Relaxed structures: TiMoGe

A uniaxial stress strained TiMoGe along [010]. Positive strain is tensile. The atoms and the rest of the lattice relaxed, so that the only stress is the imposed one.

TiMoGe (Pnma), -1% uniaxial strain along [010], relaxed in r2SCAN (VASP):
{"group": "Pnma", "cell": {"a": 6.816, "b": 3.364, "c": 8.243}, "sites": [["Ge", "4c", 0.2417, 0.25, 0.1378], ["Mo", "4c", 0.1317, 0.25, 0.4347], ["Ti", "4c", 0.0549, 0.25, 0.8315]]}

TiMoGe (Pnma), -1% uniaxial strain along [010], relaxed in PBEsol (Quantum ESPRESSO):
{"group": "Pnma", "cell": {"a": 6.781, "b": 3.32, "c": 8.2}, "sites": [["Ge", "4c", 0.2413, 0.25, 0.1378], ["Mo", "4c", 0.1305, 0.25, 0.4338], ["Ti", "4c", 0.0551, 0.25, 0.8313]]}

TiMoGe (Pnma), +1% uniaxial strain along [010], relaxed in r2SCAN (VASP):
{"group": "Pnma", "cell": {"a": 6.762, "b": 3.432, "c": 8.205}, "sites": [["Ge", "4c", 0.2418, 0.25, 0.1388], ["Mo", "4c", 0.1327, 0.25, 0.4368], ["Ti", "4c", 0.0543, 0.25, 0.8316]]}

TiMoGe (Pnma), +1% uniaxial strain along [010], relaxed in PBEsol (Quantum ESPRESSO):
{"group": "Pnma", "cell": {"a": 6.726, "b": 3.387, "c": 8.161}, "sites": [["Ge", "4c", 0.2413, 0.25, 0.1386], ["Mo", "4c", 0.1315, 0.25, 0.4359], ["Ti", "4c", 0.0544, 0.25, 0.8312]]}

TiMoGe (Pnma), +2% uniaxial strain along [010], relaxed in r2SCAN (VASP):
{"group": "Pnma", "cell": {"a": 6.734, "b": 3.466, "c": 8.187}, "sites": [["Ge", "4c", 0.2418, 0.25, 0.1394], ["Mo", "4c", 0.1331, 0.25, 0.4379], ["Ti", "4c", 0.054, 0.25, 0.8317]]}

TiMoGe (Pnma), +2% uniaxial strain along [010], relaxed in PBEsol (Quantum ESPRESSO):
{"group": "Pnma", "cell": {"a": 6.699, "b": 3.421, "c": 8.142}, "sites": [["Ge", "4c", 0.2413, 0.25, 0.1391], ["Mo", "4c", 0.1319, 0.25, 0.437], ["Ti", "4c", 0.0539, 0.25, 0.8311]]}

TiMoGe (Pnma), +2% uniaxial strain along [010], other dimensions held, relaxed in r2SCAN (VASP):
{"group": "Pnma", "cell": {"a": 6.789, "b": 3.466, "c": 8.224}, "sites": [["Ge", "4c", 0.242, 0.25, 0.1392], ["Mo", "4c", 0.1325, 0.25, 0.4376], ["Ti", "4c", 0.0542, 0.25, 0.8317]]}

TiMoGe (Pnma), +2% uniaxial strain along [010], other dimensions held, relaxed in PBEsol (Quantum ESPRESSO):
{"group": "Pnma", "cell": {"a": 6.753, "b": 3.421, "c": 8.181}, "sites": [["Ge", "4c", 0.2417, 0.25, 0.139], ["Mo", "4c", 0.1313, 0.25, 0.4367], ["Ti", "4c", 0.054, 0.25, 0.8312]]}
